Relaxed structures: ZnS

A uniaxial stress strained ZnS along [11-20]. Positive strain is tensile. The atoms and the rest of the lattice relaxed, so that the only stress is the imposed one.

ZnS (P63mc), -0.5% uniaxial strain along [11-20], relaxed in r2SCAN (VASP):
{"group": "Cmc2_1", "cell": {"a": 3.792, "b": 6.609, "c": 31.141}, "sites": [["S", "4a", 0, 0.0005, 0.6252], ["S", "4a", 0, 0.0006, 0.4249], ["S", "4a", 0, 0.3319, 0.0249], ["S", "4a", 0, 0.3335, 0.325], ["S", "4a", 0, 0.3336, 0.7251], ["Zn", "4a", 0, 0.0005, 0.4998], ["Zn", "4a", 0, 0.0011, 0.7001], ["Zn", "4a", 0, 0.332, 0.1], ["Zn", "4a", 0, 0.3331, 0.3999], ["Zn", "4a", 0, 0.334, 0.8]]}

ZnS (P63mc), -0.5% uniaxial strain along [11-20], relaxed in PBEsol (VASP):
{"group": "Cmc2_1", "cell": {"a": 3.768, "b": 6.574, "c": 30.99}, "sites": [["S", "4a", 0, 0.0005, 0.6252], ["S", "4a", 0, 0.0014, 0.425], ["S", "4a", 0, 0.331, 0.025], ["S", "4a", 0, 0.3333, 0.7251], ["S", "4a", 0, 0.3339, 0.3251], ["Zn", "4a", 0, 0.0009, 0.7], ["Zn", "4a", 0, 0.0013, 0.4998], ["Zn", "4a", 0, 0.332, 0.1], ["Zn", "4a", 0, 0.3337, 0.8], ["Zn", "4a", 0, 0.3338, 0.3999]]}

ZnS (P63mc), -1% uniaxial strain along [11-20], relaxed in r2SCAN (VASP):
{"group": "Cmc2_1", "cell": {"a": 3.773, "b": 6.622, "c": 31.162}, "sites": [["S", "4a", 0, 0.0009, 0.6252], ["S", "4a", 0, 0.0023, 0.425], ["S", "4a", 0, 0.3274, 0.0249], ["S", "4a", 0, 0.3332, 0.7251], ["S", "4a", 0, 0.3342, 0.3251], ["Zn", "4a", 0, 0.0015, 0.7001], ["Zn", "4a", 0, 0.0044, 0.4998], ["Zn", "4a", 0, 0.331, 0.0999], ["Zn", "4a", 0, 0.3336, 0.3999], ["Zn", "4a", 0, 0.3342, 0.8]]}

ZnS (P63mc), -1.5% uniaxial strain along [11-20], relaxed in r2SCAN (VASP):
{"group": "Cmc2_1", "cell": {"a": 3.753, "b": 6.636, "c": 31.193}, "sites": [["S", "4a", 0, 0.0059, 0.6252], ["S", "4a", 0, 0.0081, 0.425], ["S", "4a", 0, 0.323, 0.025], ["S", "4a", 0, 0.3332, 0.7252], ["S", "4a", 0, 0.3357, 0.3251], ["Zn", "4a", 0, 0.0024, 0.7], ["Zn", "4a", 0, 0.0075, 0.4997], ["Zn", "4a", 0, 0.3245, 0.0999], ["Zn", "4a", 0, 0.334, 0.8], ["Zn", "4a", 0, 0.339, 0.3998]]}

ZnS (P63mc), -1.5% uniaxial strain along [11-20], other dimensions held, relaxed in r2SCAN (VASP):
{"group": "Cmc2_1", "cell": {"a": 3.753, "b": 6.6, "c": 31.13}, "sites": [["S", "4a", 0, 0.0018, 0.425], ["S", "4a", 0, 0.0022, 0.6253], ["S", "4a", 0, 0.3259, 0.025], ["S", "4a", 0, 0.3337, 0.7252], ["S", "4a", 0, 0.3341, 0.3252], ["Zn", "4a", 0, 0.0023, 0.7], ["Zn", "4a", 0, 0.0056, 0.4997], ["Zn", "4a", 0, 0.3293, 0.0998], ["Zn", "4a", 0, 0.3327, 0.3999], ["Zn", "4a", 0, 0.3346, 0.8]]}

ZnS (P63mc), -1.5% uniaxial strain along [11-20], other dimensions held, relaxed in PBEsol (VASP):
{"group": "Cmc2_1", "cell": {"a": 3.73, "b": 6.559, "c": 30.948}, "sites": [["S", "4a", 0, 0.0011, 0.6253], ["S", "4a", 0, 0.0027, 0.4251], ["S", "4a", 0, 0.3283, 0.0251], ["S", "4a", 0, 0.3334, 0.7252], ["S", "4a", 0, 0.3345, 0.3252], ["Zn", "4a", 0, 0.0021, 0.6999], ["Zn", "4a", 0, 0.0029, 0.4997], ["Zn", "4a", 0, 0.3303, 0.0999], ["Zn", "4a", 0, 0.334, 0.3998], ["Zn", "4a", 0, 0.3342, 0.7999]]}
